Relaxed structures: CsYZn8

In CsYZn8, every Zn atom was replaced by Mg, Ag or Cd. Each began in the structure of CsYZn8, and the atoms and the lattice relaxed within its symmetry.

CsYAg8 (C2/m), held on the lattice of CsYZn8, relaxed in PBE:
{"group": "C2/m", "cell": {"a": 12.749, "b": 4.397, "c": 9.367, "beta": 105.65}, "sites": [["Ag", "4i", 0.0995, 0.5, 0.3315], ["Ag", "4i", 0.1217, 0.5, 0.7715], ["Ag", "4i", 0.2356, 0, 0.3981], ["Ag", "4i", 0.2438, 0.5, 0.108], ["Cs", "2a", 0, 0, 0], ["Y", "2c", 0, 0, 0.5]]}
